Monoclinic Sn2SSe3 from first principles

The starting structure is that of SnSe2 (P-3m1), with 1/4 of the Se replaced by S in one ordered arrangement.

Method
VASP relaxed the cell in r2SCAN+D3(BJ), with PBE PAW potentials (S, Se, Sn_d), a 450 eV cutoff, Gaussian smearing of 0.02 eV. That geometry also served for the hybrid HSE06@PBE (GPAW). A copy was also relaxed with rev-vdW-DF2 (VASP).

Computing times, on virtual CPUs of a shared Intel Xeon server
Method | k-points | One run
r2SCAN+D3(BJ) (VASP) | 4×3×4 | not given
r2SCAN+D3(BJ) (GPAW) | 4×3×4 | 8.3 min on 8 CPUs
rev-vdW-DF2 (VASP) | 4×3×4 | not given
TPSS (VASP) | 4×3×4 | not given
HSE06@PBE (GPAW) | 2×2×2 | 2.1 min on 2 CPUs
One run is the wall time to compute the 12-atom cell from scratch, at fixed geometry with those k-points, plus any analysis of its bands, orbitals and charges, which differs between methods.

The formation energy's elemental references include the S8 molecule.

Structure
The crystal is monoclinic (Pc). Its primitive cell in POSCAR format:
Sn2SSe3
1.0
6.1683 0 0.0033
0 7.5722 0
0.0037 0 6.5513
S Se Sn
2 6 4
Direct
0.7635 0.3773 0.3338
0.7635 0.6227 0.8338
0.7392 0.8725 0.3333
0.2538 0.6249 0.1669
0.7392 0.1275 0.8333
0.2515 0.8751 0.666
0.2515 0.1249 0.166
0.2538 0.3751 0.6669
0.996 0.872 0.9975
0.996 0.128 0.4975
0.9961 0.3778 0.0025
0.9961 0.6222 0.5025

Stability
At 0 K, the machine-learned potential PET-OMat-S+D3(BJ) finds no imaginary vibration in a supercell of 48 atoms.

Properties
Property | r2SCAN+D3(BJ) | HSE06@PBE | rev-vdW-DF2
Band gap (eV) | 1.03 | 1.39 | 0.47
Formation energy (eV/atom) | −0.469 | n/a | −0.377
Volume per atom (Å³) | 25.50 | n/a | 25.49
Harmonic-mean electron mass (m_e) | n/a | n/a | 0.296
Harmonic-mean hole mass (m_e) | 1.31 | n/a | 1.06

In r2SCAN+D3(BJ) the gap is indirect; the valence edge is mainly Se p; the conduction edge is mainly Sn s and Se p.